Relaxed structures: Cd3Y2In3

In Cd3Y2In3, every In atom was replaced by Al or Pb. Each began in the structure of Cd3Y2In3, and the atoms and the lattice relaxed within its symmetry.

Cd3Y2Al3 (P-6m2), held on the lattice of Cd3Y2In3, relaxed in PBEsol (Quantum ESPRESSO):
{"group": "P-6m2", "cell": {"a": 5.119, "c": 9.075}, "sites": [["Al", "1f", "2/3", "1/3", 0.5], ["Al", "2h", "1/3", "2/3", 0.1572], ["Cd", "1e", "2/3", "1/3", 0], ["Cd", "2g", 0, 0, 0.3346], ["Y", "1a", 0, 0, 0], ["Y", "1d", "1/3", "2/3", 0.5]]}
